Computed properties of KAgAl2S4 (I-42m)

This crystal was built from LiAgGa2S4 (I-42m) by replacing Li by K, then replacing Ga by Al.

Method
r2SCAN: meta-GGA DFT (our DFT code), gave the structure
G0W0@PBEsol: many-body GW (VASP), at the r2SCAN geometry
PBEsol: plane-wave DFT (our DFT code), relaxed for itself

Computing times, on virtual CPUs of a shared Intel Xeon server
Method | k-points | One run
r2SCAN (our DFT code) | 5×5×5 | 2.5 min on 1 CPU
PBEsol (our DFT code) | 5×5×5 | 70 s on 1 CPU
LAK (VASP) | 5×5×5 | not given
DD-RSH-CAM (VASP) | 3×3×3 | not given
HSE06 (our DFT code) | 3×3×3 | 3 min on 1 CPU
G0W0@PBEsol (VASP) | 3×3×3 | not given
evGW0@r2SCAN (VASP) | 2×2×2 | not given
One run is the wall time to compute the 8-atom cell from scratch, at fixed geometry with those k-points, plus any analysis of its bands, orbitals and charges, which differs between methods. One run of DD-RSH-CAM (VASP) leaves out the run for its permittivity. Semilocal runs correct the energies, forces and stresses of HSE06 (our DFT code) for a coarse k-mesh, and a single run's time leaves them out.

The G0W0@PBEsol gap is rough, as its basis and k-mesh aren't fully converged. The formation energy's elemental references include the S8 molecule.

Structure
The crystal is tetragonal (I-42m). Its primitive cell in JSON:
{"lattice_angstrom": [[0.0, -5.2922, 0.0], [-5.2922, 0.0, 0.0], [2.6461, -2.6461, -6.7138]], "species": ["K", "S", "S", "S", "S", "Al", "Al", "Ag"], "fractional": [[0.0, 0.0, 0.0], [0.425, 0.575, 0.6929], [0.1178, 0.425, 0.3071], [0.8822, 0.1178, 0.6929], [0.575, 0.8822, 0.3071], [0.25, 0.25, 0.5], [0.75, 0.75, 0.5], [0.5, 0.5, 0.0]]}

Properties
Method | Band gap (eV) | Formation energy (eV/atom) | Volume per atom (Å³) | Mean static permittivity
r2SCAN | 2.26 | −1.087 | 23.50 | 7.5
G0W0@PBEsol | 3.10 | n/a | n/a | n/a
PBEsol | 1.75 | −0.905 | 22.98 | 7.7

In r2SCAN the gap is indirect; the valence edge is mainly S p; the conduction edge is mainly S s, K s and Ag s. The self-consistent evGW0@r2SCAN in the program VASP gives a band gap of 3.57 eV.

Stability
At 0 K, r2SCAN finds no imaginary vibration at the zone centre, though PBEsol finds almost no stiffness against one strain.